Relaxed structures: Ti2NbCN2

Films of Ti2NbCN2 with (001) faces were cut to different thicknesses. Each has the bulk's composition, and bare surfaces. Indices refer to the conventional cell of the ordered crystal (Immm). The in-plane lattice was held at the bulk's, and all atoms relaxed.

The (001) surface of Ti2NbCN2 (Immm), 4.6 Å film, relaxed in PBEsol (VASP):
6
Lattice="4.2949 0 0 0 3.0291 0 0 0 16.1495" pbc="T T F"
N 0 1.515 6.57
Ti 2.147 1.515 6.711
Nb 0 0 8.075
C 2.147 0 8.075
Ti 2.147 1.515 9.438
N 0 1.515 9.579

The (001) surface of Ti2NbCN2 (Immm), 9.1 Å film, relaxed in PBEsol (VASP):
12
Lattice="4.2949 0 0 0 3.0291 0 0 0 20.7183" pbc="T T F"
N 0 1.515 6.584
Ti 2.147 1.515 6.724
Nb 0 0 8.02
C 2.147 0 8.06
N 0 1.515 9.638
Ti 2.147 1.515 9.581
Ti 0 0 11.137
N 2.147 0 11.08
C 0 1.515 12.658
Nb 2.147 1.515 12.698
Ti 0 0 13.995
N 2.147 0 14.134

The (001) surface of Ti2NbCN2 (Immm), 13.7 Å film, relaxed in PBEsol (VASP):
18
Lattice="4.2949 0 0 0 3.0291 0 0 0 25.2872" pbc="T T F"
N 0 1.515 6.584
Ti 2.147 1.515 6.732
Nb 0 0 8.019
C 2.147 0 8.061
N 0 1.515 9.649
Ti 2.147 1.515 9.593
Ti 0 0 11.149
N 2.147 0 11.079
C 0 1.515 12.644
Nb 2.147 1.515 12.644
Ti 0 0 14.138
N 2.147 0 14.208
N 0 1.515 15.639
Ti 2.147 1.515 15.694
C 2.147 0 17.226
Nb 0 0 17.269
Ti 2.147 1.515 18.555
N 0 1.515 18.703

The (001) surface of Ti2NbCN2 (Immm), 18.3 Å film, relaxed in PBEsol (VASP):
24
Lattice="4.2949 0 0 0 3.0291 0 0 0 29.856" pbc="T T F"
N 0 1.515 6.578
Ti 2.147 1.515 6.726
Nb 0 0 8.021
C 2.147 0 8.058
N 0 1.515 9.647
Ti 2.147 1.515 9.592
Ti 0 0 11.143
N 2.147 0 11.073
C 0 1.515 12.642
Nb 2.147 1.515 12.646
Ti 0 0 14.144
N 2.147 0 14.212
N 0 1.515 15.644
Ti 2.147 1.515 15.712
Nb 0 0 17.21
C 2.147 0 17.214
Ti 2.147 1.515 18.713
N 0 1.515 18.783
N 2.147 0 20.209
Ti 0 0 20.264
C 0 1.515 21.798
Nb 2.147 1.515 21.835
Ti 0 0 23.13
N 2.147 0 23.278
